Relaxed structures from a DFT study of Mg on Pb's site in PbZrO3 (Pbam)

They can include metastable forms and reference structures, such as a clean host or a free molecule. Learned potentials proposed many of the starting structures, and made any amorphous part.

A periodic cell (MgO48Pb15Zr16), relaxed in r2SCAN:
80
Lattice="-5.9157 0 8.2202 5.9157 0 8.2202 0 11.8259 0" pbc="T T T"
O 0.344 2.62 1.618
O -0.097 8.942 1.685
Zr 1.406 4.355 1.995
O -0.065 5.801 2.125
Zr -1.4 7.362 2.052
O -0.074 11.773 2.464
Pb 1.179 1.432 4.095
O -1.276 1.881 4.101
O 1.577 4.081 4.073
Pb 1.814 7.328 4.106
O -1.617 7.737 4.098
O 1.349 10.009 4.08
Pb -1.816 4.428 4.187
Pb -1.182 10.399 4.157
O -3.026 5.965 5.807
O 2.899 5.97 5.792
O -0.025 11.806 5.786
O -2.967 0.045 5.945
O 2.919 0.046 5.957
O -0.051 5.868 6.021
Zr 4.371 1.47 6.15
Zr 1.435 4.441 6.144
Zr 1.551 10.352 6.145
Zr -1.526 1.482 6.166
Zr -1.436 7.38 6.163
Zr -4.391 10.406 6.19
O 3.191 3.135 6.341
O -2.678 3.172 6.315
O 0.232 2.792 6.401
O 2.835 8.778 6.428
O -0.153 8.983 6.397
O -3.096 8.825 6.487
O 4.607 1.102 8.217
O -1.201 1.175 8.218
Mg -5.233 1.383 8.218
Pb 1.229 1.526 8.216
Pb -1.694 4.419 8.216
Pb 4.186 4.407 8.218
O 1.787 4.743 8.219
O -4.065 4.774 8.216
O -1.741 7.025 8.218
O 4.12 7.004 8.218
Pb -4.171 7.42 8.22
Pb 1.775 7.449 8.218
Pb -1.194 10.269 8.218
Pb 4.673 10.269 8.219
O 1.21 10.692 8.216
O -4.761 11.112 8.217
O -3.092 8.829 9.947
O 0.235 2.789 10.034
O 2.841 8.784 10.001
O -0.149 8.978 10.034
O 3.196 3.142 10.097
O -2.674 3.178 10.12
Zr -4.391 10.408 10.244
Zr -1.527 1.482 10.271
Zr 4.369 1.469 10.284
Zr 1.433 4.44 10.291
Zr -1.437 7.381 10.274
Zr 1.549 10.351 10.289
O -0.059 5.861 10.414
O -2.973 0.051 10.491
O 2.912 0.051 10.476
O -3.032 5.969 10.627
O 2.892 5.977 10.643
O -0.03 11.803 10.649
Pb -1.811 4.431 12.241
Pb 1.177 1.433 12.329
O -1.275 1.883 12.335
Pb 1.811 7.322 12.341
O -1.618 7.735 12.338
Pb -1.182 10.399 12.283
O 1.577 4.08 12.361
O 1.351 10.01 12.353
O -0.072 11.772 13.968
O -0.06 5.805 14.306
Zr 1.407 4.353 14.437
Zr -1.398 7.362 14.384
O -0.1 8.945 14.748
O 0.343 2.62 14.819

A periodic cell (MgO48Pb15Zr16, charge +2), relaxed in r2SCAN:
80
Lattice="-5.9157 0 8.2202 5.9157 0 8.2202 0 11.8259 0" pbc="T T T"
O 0.005 2.074 0.772
O -0.132 8.954 1.741
O -0.12 5.728 2.081
Zr -1.39 7.347 2.058
Zr -1.55 1.379 2.203
O -0.095 11.737 2.534
O 1.376 4.035 4.064
Pb -1.757 4.429 4.13
O -1.56 7.68 4.112
O 1.328 10.016 4.138
Pb -1.11 10.265 4.146
O -1.301 1.882 4.157
Pb 1.82 7.519 4.16
Pb 1.216 1.463 4.366
O -3.071 6.031 5.841
O 2.889 5.969 5.76
O -0.133 11.749 5.849
O 2.82 0.175 6.085
Zr 1.423 4.447 6.14
O -0.104 5.804 6.138
Zr -4.404 10.33 6.15
Zr -1.563 1.48 6.219
O 3.26 3.227 6.223
Zr -4.466 4.397 6.22
Zr -1.424 7.371 6.181
Zr 1.537 10.355 6.211
O -3.247 0.303 6.304
O 0.306 2.704 6.372
O -2.642 3.233 6.373
O 2.85 8.793 6.416
O -0.101 8.94 6.424
O -3.013 8.896 6.509
Mg -4.838 1.074 7.481
O -1.154 1.211 8.239
Pb -1.694 4.442 8.192
O 1.798 4.68 8.222
O -4.117 4.816 8.221
O 4.125 7.015 8.209
Pb -4.152 7.474 8.214
Pb -1.232 10.298 8.202
Pb 4.748 10.256 8.237
O 1.191 10.698 8.238
O 4.763 1.41 8.278
Pb 1.231 1.502 8.285
Pb 4.221 4.4 8.28
O -1.754 7.035 8.256
Pb 1.771 7.419 8.258
O -4.758 10.949 8.26
O -2.951 3.005 10.013
O -3.132 8.784 10.045
O 2.815 8.759 10.035
O 0.19 2.813 10.132
O -0.188 9.04 10.098
Zr -1.603 1.508 10.243
O 3.272 3.151 10.174
Zr 1.442 4.455 10.283
Zr -4.322 4.571 10.309
Zr -1.401 7.416 10.285
Zr 1.539 10.347 10.286
Zr -4.387 10.431 10.257
O 2.913 0.049 10.379
O 0.018 5.941 10.452
O -2.875 11.759 10.511
O -0.017 0 10.621
O 2.896 5.985 10.624
O -2.988 5.956 10.664
Pb 1.158 1.571 12.219
Pb -1.213 10.436 12.155
O -1.316 1.808 12.31
O 1.614 4.122 12.348
Pb 1.796 7.298 12.282
O -1.643 7.76 12.349
O 1.356 10.096 12.367
Pb -1.618 4.535 12.551
O -0.146 5.749 14.198
O -0.098 11.795 14.231
Zr -1.534 1.505 14.274
Zr -1.41 7.394 14.399
O 0.359 2.638 14.547
O -0.049 8.91 14.784

A periodic cell (MgO48Pb15Zr16, charge -2), relaxed in r2SCAN:
80
Lattice="-5.9157 0 8.2202 5.9157 0 8.2202 0 11.8259 0" pbc="T T T"
O 0.307 2.639 1.688
O -0.147 8.983 1.676
Zr 1.419 4.399 2.011
Zr -1.392 7.347 2.029
O -0.085 5.762 2.152
O -0.068 11.765 2.454
Pb 1.168 1.416 4.03
O -1.265 1.853 4.116
O 1.588 4.033 4.085
Pb -1.812 4.501 4.111
O -1.475 7.625 4.055
Pb 1.812 7.563 4.06
O 1.3 10.024 4.061
Pb -1.129 10.323 4.158
O -2.941 5.857 5.824
O 2.96 5.891 5.812
O 0.025 11.818 5.787
O -3.123 8.71 6.02
O -2.911 11.8 6.001
O 2.959 11.824 5.991
Zr 4.367 1.469 6.125
Zr 1.428 4.452 6.131
O -0.028 5.871 6.096
Zr -1.443 7.357 6.139
Zr 1.543 10.35 6.135
Zr -1.507 1.458 6.18
O 3.164 3.101 6.348
O 2.79 8.703 6.314
O -0.18 9.01 6.297
Zr -4.378 10.431 6.328
O -2.716 3.074 6.391
O 0.218 2.803 6.453
O -1.161 1.118 8.218
O 4.578 1.196 8.219
Pb 1.226 1.533 8.217
Mg -5.26 1.572 8.22
Pb -1.783 4.34 8.219
Pb 4.149 4.394 8.216
O -4.131 4.584 8.217
O 1.801 4.754 8.216
O 4.05 6.999 8.217
Pb 1.737 7.419 8.213
O -1.685 7.452 8.216
Pb -4.219 7.9 8.219
Pb -1.257 10.12 8.212
Pb 4.647 10.435 8.223
O 1.285 10.566 8.217
O -4.892 11.414 8.216
O 0.214 2.807 9.977
O -2.717 3.074 10.043
O 3.163 3.101 10.087
O 2.792 8.706 10.115
O -0.182 9.013 10.134
Zr -4.378 10.434 10.109
Zr -1.508 1.458 10.257
Zr 4.363 1.466 10.311
Zr 1.427 4.453 10.302
O -0.029 5.872 10.336
Zr -1.444 7.358 10.294
Zr 1.54 10.346 10.298
O 2.952 0.001 10.446
O -3.123 8.709 10.415
O -2.914 11.804 10.436
O -2.941 5.858 10.604
O 2.959 5.891 10.623
O 0.026 11.823 10.653
O -1.265 1.859 12.32
O 1.585 4.036 12.348
Pb -1.808 4.502 12.32
Pb -1.128 10.32 12.282
Pb 1.173 1.406 12.401
O -1.475 7.62 12.378
Pb 1.815 7.562 12.379
O 1.299 10.023 12.373
O -0.064 11.768 13.973
O -0.083 5.762 14.283
Zr 1.42 4.396 14.423
Zr -1.391 7.345 14.407
O 0.306 2.639 14.753
O -0.149 8.987 14.758

A periodic cell (MgO48Pb15Zr16, charge -1, atomic moments summing to 0.6 μB), relaxed in r2SCAN:
80
Lattice="-5.9157 0 8.2202 5.9157 0 8.2202 0 11.8259 0" pbc="T T T"
O 0.322 2.631 1.649
O -0.132 8.968 1.666
Zr 1.416 4.377 2
Zr -1.403 7.349 2.044
O -0.052 5.802 2.144
O -0.072 11.764 2.466
Pb 1.832 7.469 4.028
Pb 1.172 1.423 4.073
O -1.276 1.859 4.111
O 1.592 4.045 4.08
Pb -1.816 4.466 4.148
O -1.528 7.676 4.072
O 1.306 10.025 4.07
Pb -1.168 10.356 4.174
O -2.965 5.895 5.798
O 2.944 5.917 5.795
O -0.011 11.804 5.794
O -2.94 0.003 5.985
O 2.93 0.023 5.977
Zr 4.368 1.463 6.134
Zr 1.433 4.446 6.135
O -0.032 5.868 6.066
O -3.129 8.733 6.136
Zr 1.547 10.345 6.127
Zr -1.521 1.472 6.174
Zr -1.426 7.369 6.155
Zr -4.397 10.421 6.259
O 0.226 2.793 6.426
O -2.699 3.12 6.371
O 3.179 3.111 6.351
O 2.811 8.741 6.378
O -0.172 9.005 6.362
O -1.168 1.117 8.218
O 4.597 1.146 8.217
Mg -5.249 1.481 8.218
Pb 1.239 1.534 8.216
Pb -1.748 4.404 8.218
Pb 4.163 4.393 8.215
O -4.092 4.682 8.216
O 1.801 4.751 8.217
O 4.082 6.992 8.217
O -1.75 7.251 8.217
Pb 1.757 7.42 8.22
Pb -4.223 7.724 8.218
Pb -1.159 10.255 8.217
Pb 4.64 10.35 8.221
O 1.213 10.645 8.216
O -4.843 11.297 8.216
O 0.227 2.793 10.007
O -2.699 3.119 10.06
O 3.182 3.115 10.084
O 2.814 8.746 10.051
O -0.169 9.002 10.072
Zr -4.396 10.421 10.175
Zr -1.521 1.472 10.262
Zr 4.367 1.463 10.3
Zr 1.434 4.446 10.298
Zr -1.426 7.369 10.28
O -3.124 8.735 10.304
Zr 1.547 10.345 10.308
O -0.034 5.865 10.366
O -2.94 0.003 10.454
O 2.93 0.025 10.454
O -2.965 5.894 10.633
O 2.939 5.923 10.641
O -0.011 11.804 10.643
O -1.274 1.861 12.324
Pb -1.812 4.474 12.287
Pb -1.168 10.356 12.259
Pb 1.172 1.424 12.363
O 1.593 4.046 12.353
Pb 1.83 7.465 12.41
O -1.526 7.669 12.363
O 1.31 10.026 12.364
O -0.071 11.764 13.964
O -0.05 5.802 14.29
Zr 1.416 4.377 14.434
Zr -1.403 7.349 14.392
O 0.323 2.63 14.785
O -0.131 8.968 14.771

A periodic cell (MgO48Pb15Zr16), relaxed in r2SCAN:
80
Lattice="-5.9157 0 8.2202 5.9157 0 8.2202 0 11.8259 0" pbc="T T T"
O 0.074 2.91 1.704
O -0.251 9.099 1.917
Zr 1.414 4.412 2.091
Zr -1.413 7.398 2.05
O 0.039 5.945 2.262
O 0.239 0.254 2.563
Mg 0.67 1.64 4.086
O -1.36 1.905 4.106
O 1.489 3.63 4.108
Pb -1.816 4.51 4.102
Pb 1.771 7.47 4.111
O -1.671 7.744 4.108
O 1.383 9.976 4.109
Pb -1.119 10.351 4.1
O 0.252 0.27 5.645
O 2.98 5.812 5.707
O -2.914 5.863 5.83
O 0.049 5.954 5.951
O -2.801 11.703 6.028
Zr 1.417 4.409 6.116
Zr 1.539 10.436 6.133
O 3.154 11.67 6.086
Zr -1.519 1.472 6.168
Zr 4.401 1.461 6.162
Zr -1.409 7.399 6.164
Zr -4.356 10.371 6.171
O -0.253 9.107 6.296
O -3.197 8.666 6.374
O 2.703 8.688 6.367
O 0.058 2.932 6.535
O -2.846 3.007 6.455
O 3.076 2.991 6.478
O -1.156 1.048 8.207
O 4.76 1.049 8.229
Pb -4.703 1.587 8.24
Pb 1.213 1.585 8.19
Pb -1.759 4.352 8.195
Pb 4.154 4.359 8.23
O -4.177 4.78 8.246
O 1.743 4.783 8.19
O -1.777 7.099 8.225
O 4.137 7.097 8.208
Pb -4.178 7.46 8.225
Pb 1.736 7.462 8.211
Pb 4.664 10.327 8.154
O -4.744 10.626 8.229
O 1.17 10.628 8.203
Pb -1.249 10.331 8.279
O 0.136 2.863 9.986
O -2.829 3 9.968
O 3.074 3.014 9.979
O -3.209 8.69 10.067
O 2.725 8.674 10.054
O -0.216 9.019 10.111
Zr -1.516 1.456 10.272
Zr 4.391 1.471 10.262
Zr 1.411 4.468 10.262
Zr -1.451 7.389 10.287
Zr -4.38 10.428 10.302
Zr 1.556 10.367 10.262
O -2.777 11.679 10.35
O 3.104 11.709 10.411
O -0.026 5.914 10.456
O 0.116 0.055 10.633
O 2.993 5.869 10.608
O -2.945 5.818 10.732
Pb 1.17 1.455 12.322
O -1.307 1.794 12.327
O 1.604 4.083 12.328
Pb -1.721 4.488 12.316
Pb 1.805 7.456 12.334
O -1.664 7.771 12.328
O 1.391 9.992 12.328
Pb -1.133 10.334 12.335
O 0.122 0.058 14.022
O -0.008 5.928 14.204
Zr 1.412 4.463 14.393
Zr -1.448 7.385 14.368
O -0.22 9.025 14.54
O 0.127 2.869 14.674

A periodic cell (MgO48Pb15Zr16, charge +2), relaxed in r2SCAN:
80
Lattice="-5.9157 0 8.2202 5.9157 0 8.2202 0 11.8259 0" pbc="T T T"
O 0.154 2.759 1.883
O -0.276 9.122 1.903
Zr -1.395 7.351 2.023
O 0.037 5.873 2.181
O 0.558 1.396 2.42
O 1.257 10.16 4.016
O -1.436 1.825 4.113
O 1.575 3.766 4.123
Pb -1.834 4.507 4.116
O -1.634 7.757 4.09
Pb -1.204 10.11 4.164
Pb 1.783 7.422 4.261
Mg 0.649 1.929 4.443
O 0.225 0.296 5.745
O 2.979 5.853 5.718
O -2.915 5.88 5.831
O 0.097 6.009 5.927
Zr 1.507 10.46 6.088
O -2.904 11.705 6.115
O 3.093 11.709 6.144
Zr -1.594 1.398 6.154
Zr 4.389 1.436 6.207
Zr 1.422 4.457 6.161
Zr -1.432 7.365 6.185
O -0.28 9.12 6.221
Zr -4.416 10.296 6.164
O 0.109 2.894 6.324
O 2.675 8.692 6.272
O 3.132 3.067 6.421
O -3.159 8.692 6.397
O -2.833 3.009 6.454
Pb -4.63 1.391 8.108
Pb 1.145 1.493 8.142
Pb -4.187 7.304 8.107
O -1.174 1.107 8.204
Pb -1.738 4.262 8.2
Pb 4.146 4.415 8.185
O -4.143 4.777 8.246
O 1.769 4.797 8.2
O -1.747 7.05 8.223
O 4.102 7.086 8.197
Pb 1.728 7.476 8.204
Pb -1.255 10.294 8.238
Pb 4.601 10.316 8.16
O 1.152 10.615 8.178
O 4.789 1.082 8.29
O -4.81 10.708 8.27
O 0.113 2.855 10.023
O -2.819 3.004 9.95
O 3.092 3.059 9.984
O -3.18 8.615 10.016
O 2.71 8.653 10.088
O -0.244 9.025 10.111
Zr -4.281 10.193 10.226
Zr 1.524 10.342 10.25
Zr -1.571 1.42 10.284
Zr 4.243 1.488 10.294
Zr 1.398 4.419 10.269
Zr -4.359 4.476 10.339
Zr -1.411 7.333 10.29
O -2.816 11.619 10.307
O 0.074 5.962 10.449
O 3.081 11.686 10.359
O 0.072 0.031 10.617
O 3.015 5.875 10.634
O -2.901 5.809 10.751
Pb 1.787 7.378 12.215
Pb 1.11 1.436 12.348
O -1.356 1.746 12.343
O 1.634 4.089 12.329
O -1.618 7.769 12.323
O 1.35 10.007 12.329
Pb -1.159 10.333 12.264
Pb -1.72 4.357 12.442
O 0.089 0.056 14.082
O -0.012 5.899 14.282
Zr 1.422 4.416 14.393
Zr -1.422 7.386 14.351
O 0.132 2.849 14.588
O -0.206 9.003 14.619

A periodic cell (MgO48Pb15Zr16, charge -2), relaxed in r2SCAN:
80
Lattice="-5.9157 0 8.2202 5.9157 0 8.2202 0 11.8259 0" pbc="T T T"
O 0.132 2.856 1.661
Zr -1.391 7.389 2.023
Zr -1.437 1.455 2.113
Zr 1.44 4.368 2.114
O -0.009 8.861 2.185
O 0.019 5.853 2.307
O 0.115 0.021 2.501
Pb 1.687 7.539 3.893
Pb -1.174 10.393 4.029
O 1.603 3.699 4.134
Pb -1.791 4.499 4.137
O -1.678 7.688 4.13
O 1.662 9.977 4.129
O -1.153 1.871 4.151
Mg 0.894 1.752 4.663
O 2.352 0.71 5.54
O 2.942 5.876 5.729
O -2.969 5.911 5.836
O -0.107 11.76 5.78
O -2.97 0.018 6.002
O -0.033 5.831 5.992
Zr 4.224 1.365 6.118
Zr 1.648 10.584 6.06
Zr -1.561 1.453 6.192
Zr 1.46 4.446 6.187
Zr 4.421 7.333 6.161
Zr -1.369 7.391 6.16
Zr -4.366 10.356 6.164
O 0.251 2.749 6.371
O -2.794 3.076 6.421
O 3.246 3.174 6.42
O -3.099 8.726 6.404
O -0.065 8.952 6.378
O 2.809 8.747 6.529
Pb 4.375 10.358 7.85
Pb -4.795 1.534 8.102
Pb -1.079 10.309 8.143
O -1.147 1.16 8.211
O 4.642 1.169 8.204
O 1.748 4.679 8.222
O 4.224 6.998 8.222
O -1.763 7.052 8.226
Pb -4.125 7.498 8.214
Pb 1.703 7.567 8.22
O -4.611 10.517 8.209
O 1.333 10.726 8.173
Pb 1.227 1.586 8.336
Pb 4.233 4.281 8.271
Pb -1.781 4.368 8.269
O -4.161 4.752 8.252
O -0.091 8.946 9.927
O 0.136 2.892 10.04
O -2.792 3.012 9.989
O 2.795 8.695 10.018
O 3.135 3.024 10.104
O -3.152 8.645 10.069
Zr -4.379 10.418 10.241
Zr -1.534 1.417 10.284
Zr 1.437 4.458 10.299
Zr -1.399 7.387 10.294
Zr 1.564 10.393 10.313
O -2.8 11.693 10.335
O 0.16 0.096 10.524
O 0.02 5.923 10.452
O 3.099 11.758 10.496
O -2.924 5.816 10.668
O 2.994 5.884 10.661
O -1.256 1.771 12.324
Pb 1.847 7.419 12.338
O -1.664 7.788 12.321
O 1.535 10.004 12.316
Pb 1.141 1.484 12.393
O 1.609 4.087 12.355
Pb -1.78 4.375 12.397
Pb -1.326 10.27 12.566
O 0.083 0.067 14.078
O -0.04 5.895 14.213
Zr 1.405 4.464 14.406
O -0.226 9.035 14.421
O 0.156 2.834 14.618

A periodic cell (MgO48Pb15Zr16, charge -1, atomic moments summing to 0.5 μB), relaxed in r2SCAN:
80
Lattice="-5.9157 0 8.2202 5.9157 0 8.2202 0 11.8259 0" pbc="T T T"
O 0.113 2.89 1.65
Zr -1.371 7.372 2.038
O -0.081 8.919 2.046
Zr -1.424 1.475 2.131
Zr 1.453 4.359 2.131
O 0.042 5.874 2.283
O 0.133 0.061 2.486
Pb 1.748 7.494 3.952
Pb -1.08 10.36 4.034
O 1.599 3.685 4.138
O -1.655 7.704 4.119
O 1.461 9.981 4.117
O -1.151 1.871 4.165
Pb -1.792 4.465 4.166
Mg 0.941 1.667 4.71
O 2.463 0.567 5.56
O 2.903 5.913 5.724
O -2.995 5.944 5.827
O -0.085 11.783 5.791
O -3.033 0.058 6.013
O -0.056 5.82 5.992
Zr 4.27 1.393 6.136
Zr 1.609 10.509 6.093
Zr -1.57 1.439 6.194
Zr 1.454 4.45 6.173
Zr -1.378 7.403 6.155
Zr -4.387 10.341 6.165
O 0.288 2.716 6.385
O -2.747 3.118 6.395
O 3.264 3.186 6.402
O -3.08 8.775 6.419
O -0.07 8.964 6.384
O 2.823 8.793 6.46
Pb 4.52 10.373 7.985
O -1.145 1.143 8.217
O 4.673 1.15 8.214
Pb -4.754 1.54 8.163
Pb -1.774 4.375 8.248
O 1.755 4.686 8.214
O -4.148 4.763 8.249
O 4.167 7.033 8.217
O -1.763 7.057 8.22
Pb -4.142 7.467 8.21
Pb 1.763 7.529 8.198
Pb -1.134 10.313 8.19
O -4.719 10.615 8.206
O 1.27 10.703 8.198
Pb 1.232 1.593 8.31
Pb 4.236 4.313 8.284
O 0.149 2.863 10.032
O -2.815 3.001 9.961
O 2.777 8.705 10.035
O 3.14 3.04 10.103
O -3.169 8.66 10.066
O -0.186 9.019 10.051
Zr -4.377 10.41 10.249
Zr -1.534 1.444 10.287
Zr 1.447 4.445 10.292
Zr -1.41 7.351 10.277
Zr 1.605 10.401 10.28
O -2.775 11.668 10.337
O 0.045 5.938 10.43
O 3.091 11.772 10.47
O 0.1 0.039 10.603
O -2.926 5.827 10.679
O 2.984 5.891 10.657
Pb -1.119 10.277 12.212
O -1.269 1.824 12.319
Pb 1.84 7.371 12.291
O -1.642 7.766 12.313
O 1.362 10.007 12.314
Pb 1.136 1.497 12.413
O 1.603 4.097 12.354
Pb -1.746 4.391 12.462
O -0.035 11.824 14.031
O -0.083 5.852 14.226
Zr 1.409 4.466 14.414
Zr -1.462 7.38 14.368
O -0.174 8.978 14.536
O 0.191 2.799 14.601

A periodic cell (MgO48Pb15Zr16, charge +2), relaxed in r2SCAN:
80
Lattice="-5.9157 0 8.2202 5.9157 0 8.2202 0 11.8259 0" pbc="T T T"
O 0.462 2.495 1.725
O -0.059 8.95 1.723
Zr -1.399 7.343 2.076
Zr 1.484 10.334 2.075
O -0.089 5.733 2.227
O -0.141 11.774 2.522
Pb 1.01 1.451 3.747
O -1.206 1.964 4.063
O 1.495 3.57 4.117
Pb -1.766 4.429 4.147
O -1.634 7.726 4.115
O 1.359 9.967 4.096
Pb 1.768 7.348 4.231
Pb -1.233 10.288 4.254
O 0.299 0.292 5.546
O 2.933 5.881 5.756
O -2.991 5.949 5.885
O 0.044 5.905 5.942
O -2.744 11.737 5.955
O 3.116 11.734 6.007
Zr 1.605 10.373 6.134
Zr -1.468 1.525 6.186
Zr 4.402 1.477 6.168
Zr -4.486 4.333 6.232
Zr 1.475 4.374 6.181
Zr -1.391 7.355 6.188
Zr -4.32 10.438 6.238
O -2.713 3.099 6.288
O -0.238 9.115 6.32
O 2.807 8.74 6.421
O 3.146 3.055 6.451
O -3.132 8.754 6.457
O 0.106 2.921 6.614
Pb -4.151 7.393 8.146
O -1.251 1.11 8.242
Pb 1.247 1.514 8.233
Pb -1.605 4.408 8.206
Pb 4.198 4.421 8.224
O 1.781 4.746 8.226
O -1.729 7.033 8.238
O 4.147 6.995 8.237
Pb 4.63 10.239 8.206
O 1.177 10.706 8.184
O 4.648 1.103 8.256
Mg -5.196 1.343 8.253
O -4.102 4.731 8.257
Pb 1.778 7.45 8.305
Pb -1.203 10.26 8.281
O -4.648 11.124 8.273
O -3.021 8.903 9.979
O -0.055 8.853 10.014
O 2.911 8.855 9.965
O 0.256 2.737 10.073
O 3.217 3.184 10.122
O -2.579 3.25 10.14
Zr 4.259 1.438 10.243
Zr -4.438 4.38 10.223
Zr -1.521 1.493 10.307
Zr 1.435 4.46 10.297
Zr -1.449 7.399 10.312
Zr 1.503 10.32 10.313
O 2.788 0.114 10.443
O -0.173 5.751 10.427
O 2.839 6.032 10.611
O -0.175 11.697 10.615
O -3.296 0.393 10.83
O -3.09 5.927 10.754
Pb -1.626 4.468 12.188
Pb 1.191 1.487 12.342
O -1.194 1.885 12.368
O 1.537 4.088 12.367
O -1.587 7.707 12.36
O 1.4 10.025 12.371
Pb 1.802 7.368 12.459
Pb -1.157 10.378 12.469
O 0.042 11.799 14.026
O -0.012 5.824 14.331
Zr -1.39 7.34 14.399
O -0.113 8.968 14.736
O 0.338 2.624 14.868

A periodic cell (MgO48Pb15Zr16), relaxed in r2SCAN:
80
Lattice="-5.9157 0 8.2202 5.9157 0 8.2202 0 11.8259 0" pbc="T T T"
O -0.197 9.037 1.788
O 0.161 2.843 2.027
Zr 1.431 4.395 2.033
Zr -1.392 7.363 2.048
O 0.088 5.971 2.144
O -0.016 11.813 2.47
Pb 1.813 7.36 4.035
Pb -1.148 10.375 3.989
Pb 1.087 1.553 4.086
O -1.428 1.756 4.126
O 1.673 4.108 4.12
O -1.593 7.747 4.102
O 1.297 10.004 4.095
Pb -1.786 4.332 4.194
O -3.036 5.988 5.795
O 2.91 5.986 5.815
O -0.181 11.705 5.872
O 2.828 0.102 6.033
O -0.073 5.821 6.038
Zr 4.31 1.461 6.135
Zr -1.419 7.361 6.146
Zr -4.406 10.273 6.134
Zr 1.513 10.345 6.131
Zr -1.588 1.439 6.184
Zr 1.432 4.447 6.161
O -3.301 0.295 6.295
O 0.234 2.764 6.328
O -2.64 3.226 6.334
O 3.214 3.16 6.398
O 2.867 8.823 6.436
O -3.007 8.861 6.481
O -0.081 8.894 6.478
Mg -4.996 0.973 7.454
O -1.188 1.227 8.234
O 4.854 1.174 8.171
Pb 1.203 1.501 8.225
Pb -1.699 4.39 8.229
Pb 4.189 4.395 8.232
O -4.093 4.775 8.224
O 1.797 4.755 8.219
O -1.757 7.021 8.227
O 4.151 7.033 8.215
Pb -4.151 7.389 8.242
Pb 1.769 7.461 8.17
Pb -1.19 10.274 8.166
Pb 4.673 10.278 8.19
O 1.188 10.699 8.209
O -4.77 10.886 8.222
O 3.142 3.064 10.009
O 2.782 8.736 10.022
O -3.156 8.752 10.035
O 0.196 2.827 10.075
O -2.733 3.134 10.098
O -0.198 9.033 10.063
Zr 4.45 1.477 10.193
Zr -4.38 10.413 10.232
Zr -1.543 1.484 10.271
Zr 1.457 4.423 10.273
Zr -1.403 7.374 10.271
Zr 1.565 10.378 10.252
O 3.014 11.8 10.323
O 0.043 5.929 10.449
O -2.905 11.796 10.494
O 0.003 0.008 10.622
O 2.975 5.916 10.646
O -2.944 5.937 10.662
Pb 1.824 7.274 12.248
Pb -1.177 10.402 12.182
Pb 1.166 1.513 12.332
O -1.308 1.831 12.343
O 1.656 4.067 12.341
Pb -1.804 4.451 12.296
O -1.598 7.758 12.334
O 1.381 10.062 12.334
O -0.092 11.766 14.095
O -0.067 5.798 14.261
Zr 1.429 4.391 14.425
Zr -1.405 7.357 14.37
O 0.389 2.627 14.601
O -0.052 8.91 14.72

A periodic cell (MgO48Pb15Zr16, charge -1, atomic moments summing to 0.5 μB), relaxed in r2SCAN:
80
Lattice="-5.9157 0 8.2202 5.9157 0 8.2202 0 11.8259 0" pbc="T T T"
O -0.074 8.905 1.657
O 0.179 2.812 2.014
Zr 1.418 4.384 2.042
Zr -1.385 7.373 2.074
O 0.023 5.905 2.194
O -0.017 11.803 2.5
Pb 1.092 1.488 4.092
O -1.42 1.782 4.136
O 1.681 4.103 4.131
Pb 1.821 7.378 4.072
O -1.673 7.727 4.121
O 1.624 10.021 4.103
Pb -1.78 4.324 4.194
Pb -1.383 10.364 4.223
O -3.041 5.976 5.801
O 2.899 6.003 5.823
O -0.096 11.769 5.835
O -0.068 5.833 6.027
O 2.847 0.1 6.105
Zr 4.319 1.46 6.148
Zr 1.526 10.335 6.117
Zr -4.314 10.354 6.126
Zr -1.598 1.44 6.191
Zr 1.432 4.445 6.17
Zr -1.439 7.346 6.173
O -2.615 3.252 6.325
O -3.378 0.455 6.443
O 0.223 2.785 6.366
O 3.215 3.163 6.405
O -0.14 8.95 6.374
O 2.873 8.81 6.49
O -3.056 8.811 6.564
Mg -5.025 0.991 7.533
O -1.154 1.197 8.23
O 4.846 1.174 8.194
Pb 1.211 1.498 8.208
Pb -1.691 4.382 8.238
O -4.1 4.73 8.238
O 1.801 4.757 8.227
O -1.716 6.997 8.234
O 4.153 7.015 8.231
Pb 1.806 7.455 8.207
Pb 4.728 10.239 8.162
Pb -1.205 10.261 8.222
O 1.171 10.666 8.22
O -4.781 10.884 8.223
Pb 4.19 4.379 8.256
Pb -4.197 7.464 8.258
O 3.159 3.068 10.028
O 2.803 8.747 10.036
O -3.112 8.766 9.967
O 0.198 2.819 10.059
O -2.712 3.148 10.126
O -0.197 9.012 10.077
Zr 4.449 1.444 10.217
Zr -1.545 1.462 10.266
Zr 1.45 4.414 10.283
Zr -1.415 7.364 10.267
Zr -4.413 10.399 10.275
Zr 1.551 10.372 10.256
O -2.934 11.82 10.4
O 2.981 11.81 10.369
O 0.01 5.895 10.462
O 2.941 5.93 10.635
O -0.01 11.822 10.618
O -2.969 5.95 10.673
Pb -1.193 10.332 12.231
O -1.321 1.824 12.344
O 1.649 4.059 12.346
Pb -1.803 4.42 12.278
Pb 1.796 7.269 12.269
O -1.623 7.766 12.345
O 1.314 10.044 12.333
Pb 1.148 1.501 12.35
O -0.076 11.784 14.099
O -0.063 5.798 14.271
Zr 1.429 4.382 14.438
Zr -1.392 7.358 14.385
O 0.366 2.638 14.63
O -0.04 8.923 14.682
